Trigonal CsRb2Br3 from first principles

CsRb2Br3 was modelled from CsRb2Cl3 (P-3m1) by replacing Cl by Br.

The geometry is from HSE06 (VASP, 450 eV cutoff) under symmetry constraints. Single-point runs followed with TPSS (Quantum ESPRESSO). Values from r2SCAN (VASP) and the machine-learned potential PET-MAD-S 1.6 follow a separate relaxation.

Computing times, on virtual CPUs of a shared Intel Xeon server
Method | k-points | One run
HSE06 (VASP) | 3×3×1 | not given
r2SCAN (VASP) | 6×6×2 | not given
TPSS (Quantum ESPRESSO) | 6×6×2 | 5.7 min on 2 CPUs
DD-r2SCANH (VASP) | 3×3×1 | not given
HSE06+BSE (VASP) | 5×5×2 | not given
PET-MAD-S 1.6 | n/a | under 1 s on 1 CPU
One run is the wall time to compute the 6-atom cell from scratch, at fixed geometry with those k-points, plus any analysis of its bands, orbitals and charges, which differs between methods. One run of DD-r2SCANH (VASP) leaves out the run for its permittivity. Semilocal runs correct the energies, forces and stresses of HSE06 (VASP) for a coarse k-mesh, and a single run's time leaves them out. The time of a method with +BSE in its name includes its semilocal bands and screening, but not the run whose gap it borrows.

The formation energy's elemental references include the Br2 molecule. The HSE06 k-mesh is coarse, which can put its gap about 0.1 eV off.

The crystal is trigonal (P-3m1). Its primitive cell in extended XYZ format, in Å:
6
Lattice="5.016 0 0 -2.508 4.344 0 0 0 12.2965" pbc="T T T"
Br 0 0 6.148
Br 0 2.896 10.096
Br 2.508 1.448 2.2
Rb 0 2.896 4.174
Rb 2.508 1.448 8.123
Cs 0 0 0

Cs has 6 Br at 3.64 Å; Rb has 6 Br at 3.50 to 3.51 Å.

Property | Method and value
Band gap (eV) | HSE06 gives 5.40, r2SCAN gives 4.86, TPSS gives 4.72
Formation energy (eV/atom) | HSE06 gives −1.943, r2SCAN gives −2.092, PET-MAD-S 1.6 gives −2.108
Volume per atom (Å³) | HSE06 gives 44.65, r2SCAN gives 43.89, PET-MAD-S 1.6 gives 43.97
Bulk modulus (GPa) | PET-MAD-S 1.6 gives 12
Harmonic-mean electron mass (m_e) | r2SCAN gives 0.386
Harmonic-mean hole mass (m_e) | r2SCAN gives 1.58
Shear modulus (GPa) | PET-MAD-S 1.6 gives 7

In HSE06 the gap is direct; the valence edge is mainly Br p; the conduction edge is mainly Br s and Rb s. Local-orbital LDA in the program SIESTA disagrees on the volume per atom, giving 38.99 Å³. The hybrid DD-r2SCANH in the program VASP disagrees on the band gap, giving 7.31 eV. Excitons were added by the Bethe-Salpeter equation (HSE06+BSE, in VASP), on PBEsol bands moved rigidly to the gap of HSE06. The equation's k-mesh and limited bands can put its refractive index 5% off, or 10% near the absorption edge. HSE06's gap is often 1 to 3 eV too narrow in a wide-gap crystal, and about 1 eV in a thin film, which puts the excitons too low by as much, and an index up to 15% too high. In HSE06+BSE, the mean refractive index at 589 nm is 1.78.

At 0 K, HSE06 finds no imaginary vibration at the zone centre.